Relaxed structures: WIr3O8

Biaxial strain was applied to WIr3O8 in the (0001) plane. Positive strain is tensile. Indices refer to the conventional cell of the ordered crystal (R-3). On the cubic axes of the simpler crystal in which W and Ir aren't told apart, (0001) is of the type {111}. The atoms and the rest of the lattice relaxed, so that the only stress is the imposed one.

WIr3O8 (R-3), -1.2% biaxial strain in the (0001) plane, relaxed in PBEsol (VASP):
{"group": "R-3", "cell": {"a": 6.85, "c": 8.591}, "sites": [["Ir", "9d", 0, 0.5, 0.5], ["O", "6c", 0, 0, 0.155], ["O", "18f", 0.036, 0.7737, 0.6162], ["W", "3b", 0, 0, 0.5]]}

WIr3O8 (R-3), +1.2% biaxial strain in the (0001) plane, relaxed in PBEsol (VASP):
{"group": "R-3", "cell": {"a": 7.017, "c": 8.374}, "sites": [["Ir", "9d", 0, 0.5, 0.5], ["O", "6c", 0, 0, 0.1648], ["O", "18f", 0.0348, 0.7709, 0.6131], ["W", "3b", 0, 0, 0.5]]}

WIr3O8 (R-3), +2.4% biaxial strain in the (0001) plane, relaxed in PBEsol (VASP):
{"group": "R-3", "cell": {"a": 7.1, "c": 8.173}, "sites": [["Ir", "9d", 0, 0.5, 0.5], ["O", "6c", 0, 0, 0.1901], ["O", "18f", 0.0348, 0.7667, 0.61], ["W", "3b", 0, 0, 0.5]]}

WIr3O8 (R-3), +2.4% biaxial strain in the (0001) plane, other dimensions held, relaxed in PBEsol (VASP):
{"group": "R-3", "cell": {"a": 7.1, "c": 8.489}, "sites": [["Ir", "9d", 0, 0.5, 0.5], ["O", "6c", 0, 0, 0.1657], ["O", "18f", 0.0367, 0.7726, 0.6127], ["W", "3b", 0, 0, 0.5]]}
